Relaxed structures: ThPtAl

Films of ThPtAl with (10-10) faces were cut to different thicknesses. Each has the bulk's composition, and bare surfaces. The in-plane lattice was held at the bulk's, and all atoms relaxed.

ThPtAl (P-62m), relaxed in r2SCAN:
{"group": "P-62m", "cell": {"a": 7.303, "c": 4.166}, "sites": [["Al", "3g", 0, 0.2303, 0.5], ["Pt", "1a", 0, 0, 0], ["Pt", "2d", "1/3", "2/3", 0.5], ["Th", "3f", 0, 0.5792, 0]]}

ThPtAl (P-62m), relaxed in PBEsol:
{"group": "P-62m", "cell": {"a": 7.213, "c": 4.158}, "sites": [["Al", "3g", 0, 0.2335, 0.5], ["Pt", "1a", 0, 0, 0], ["Pt", "2d", "1/3", "2/3", 0.5], ["Th", "3f", 0, 0.5797, 0]]}

The (10-10) surface of ThPtAl (P-62m), 6.2 Å film, relaxed in r2SCAN:
9
Lattice="4.1664 0 0 0 7.3033 0 0 0 18.2512" pbc="T T F"
Th 0 5.224 6.598
Pt 2.083 7.152 7.272
Al 2.083 2.795 7.66
Th 0 0.725 9.126
Pt 0 3.783 9.126
Al 2.083 5.319 9.126
Al 2.083 2.795 10.591
Pt 2.083 7.152 10.979
Th 0 5.224 11.653

The (10-10) surface of ThPtAl (P-62m), 6.2 Å film, relaxed in PBEsol:
9
Lattice="4.1582 0 0 0 7.2135 0 0 0 18.2512" pbc="T T F"
Th 0 5.18 6.621
Pt 2.079 7.087 7.274
Al 2.079 2.735 7.649
Th 0 0.69 9.126
Pt 0 3.72 9.126
Al 2.079 5.259 9.126
Al 2.079 2.735 10.602
Pt 2.079 7.087 10.977
Th 0 5.18 11.63

The (10-10) surface of ThPtAl (P-62m), 12.5 Å film, relaxed in r2SCAN:
18
Lattice="4.1664 0 0 0 7.3033 0 0 0 24.4982" pbc="T T F"
Th 0 5.133 6.575
Pt 2.083 7.081 7.205
Al 2.083 2.817 7.599
Th 0 0.665 9.025
Al 2.083 5.335 9.131
Pt 0 3.714 9.164
Al 2.083 2.843 10.526
Pt 2.083 0.035 11.158
Th 0 5.242 11.781
Th 0 1.591 12.717
Pt 2.083 3.686 13.341
Al 2.083 6.494 13.972
Pt 0 0.063 15.334
Al 2.083 1.684 15.367
Th 0 4.316 15.473
Al 2.083 6.469 16.9
Pt 2.083 3.43 17.293
Th 0 1.481 17.924

The (10-10) surface of ThPtAl (P-62m), 12.5 Å film, relaxed in PBEsol:
18
Lattice="4.1582 0 0 0 7.2135 0 0 0 24.4982" pbc="T T F"
Th 0 5.11 6.638
Pt 2.079 7.034 7.262
Al 2.079 2.747 7.609
Th 0 0.649 9.08
Pt 0 3.659 9.184
Al 2.079 5.281 9.171
Al 2.079 2.795 10.568
Pt 2.079 0.024 11.186
Th 0 5.163 11.781
Th 0 1.557 12.717
Pt 2.079 3.631 13.313
Al 2.079 6.401 13.93
Pt 0 0.052 15.314
Al 2.079 1.674 15.327
Th 0 4.256 15.418
Al 2.079 6.354 16.889
Pt 2.079 3.427 17.236
Th 0 1.503 17.86

The (10-10) surface of ThPtAl (P-62m), 18.7 Å film, relaxed in r2SCAN:
27
Lattice="4.1664 0 0 0 7.3033 0 0 0 30.7453" pbc="T T F"
Th 0 5.116 6.529
Pt 2.083 7.066 7.163
Al 2.083 2.797 7.56
Th 0 0.645 8.986
Pt 0 3.696 9.132
Al 2.083 5.319 9.081
Al 2.083 2.819 10.487
Pt 2.083 0.031 11.146
Th 0 5.223 11.721
Th 0 1.575 12.692
Pt 2.083 3.679 13.289
Al 2.083 6.507 13.918
Pt 0 0.029 15.373
Al 2.083 1.702 15.373
Th 0 4.264 15.373
Al 2.083 6.507 16.827
Pt 2.083 3.679 17.456
Th 0 1.575 18.054
Th 0 5.223 19.025
Pt 2.083 0.031 19.599
Al 2.083 2.819 20.258
Pt 0 3.696 21.614
Al 2.083 5.319 21.664
Th 0 0.645 21.76
Al 2.083 2.797 23.186
Pt 2.083 7.066 23.582
Th 0 5.116 24.216

The (10-10) surface of ThPtAl (P-62m), 18.7 Å film, relaxed in PBEsol:
27
Lattice="4.1582 0 0 0 7.2135 0 0 0 30.7453" pbc="T T F"
Th 0 5.098 6.634
Pt 2.079 7.024 7.261
Al 2.079 2.733 7.609
Th 0 0.635 9.081
Pt 0 3.645 9.189
Al 2.079 5.27 9.164
Al 2.079 2.777 10.569
Pt 2.079 0.023 11.209
Th 0 5.147 11.762
Th 0 1.545 12.731
Pt 2.079 3.625 13.312
Al 2.079 6.406 13.915
Pt 0 0.02 15.373
Al 2.079 1.696 15.373
Th 0 4.206 15.373
Al 2.079 6.406 16.831
Pt 2.079 3.625 17.434
Th 0 1.545 18.014
Th 0 5.147 18.983
Pt 2.079 0.023 19.537
Al 2.079 2.777 20.177
Pt 0 3.645 21.557
Al 2.079 5.27 21.581
Th 0 0.635 21.664
Al 2.079 2.733 23.136
Pt 2.079 7.024 23.485
Th 0 5.098 24.111
